Relaxed structures: InCu7O4

Hydrostatic pressure was applied to InCu7O4. The atoms and the lattice relaxed at each pressure.

InCu7O4 (P2/m), at 2 GPa, relaxed in PBEsol (VASP):
{"group": "P2/m", "cell": {"a": 4.221, "b": 5.677, "c": 6.884, "beta": 101.46}, "sites": [["Cu", "1a", 0, 0, 0], ["Cu", "1b", 0, 0.5, 0], ["Cu", "1c", 0, 0, 0.5], ["Cu", "4o", 0.4509, 0.2493, 0.7949], ["In", "1f", 0, 0.5, 0.5], ["O", "2m", 0.1641, 0, 0.7711], ["O", "2n", 0.2901, 0.5, 0.2349]]}

InCu7O4 (P2/m), at 4 GPa, relaxed in PBEsol (VASP):
{"group": "P2/m", "cell": {"a": 4.133, "b": 5.6, "c": 6.958, "beta": 102.19}, "sites": [["Cu", "1a", 0, 0, 0], ["Cu", "1b", 0, 0.5, 0], ["Cu", "1c", 0, 0, 0.5], ["Cu", "4o", 0.4513, 0.2484, 0.7962], ["In", "1f", 0, 0.5, 0.5], ["O", "2m", 0.1517, 0, 0.7703], ["O", "2n", 0.2843, 0.5, 0.2387]]}

InCu7O4 (P2/m), at 8 GPa, relaxed in PBEsol (VASP) (doubtful):
{"group": "P2/m", "cell": {"a": 3.745, "b": 5.542, "c": 7.236, "beta": 102.39}, "sites": [["Cu", "1a", 0, 0, 0], ["Cu", "1b", 0, 0.5, 0], ["Cu", "1c", 0, 0, 0.5], ["Cu", "4o", 0.4317, 0.245, 0.8024], ["In", "1f", 0, 0.5, 0.5], ["O", "2m", 0.0847, 0, 0.76], ["O", "2n", 0.2808, 0.5, 0.24]]}
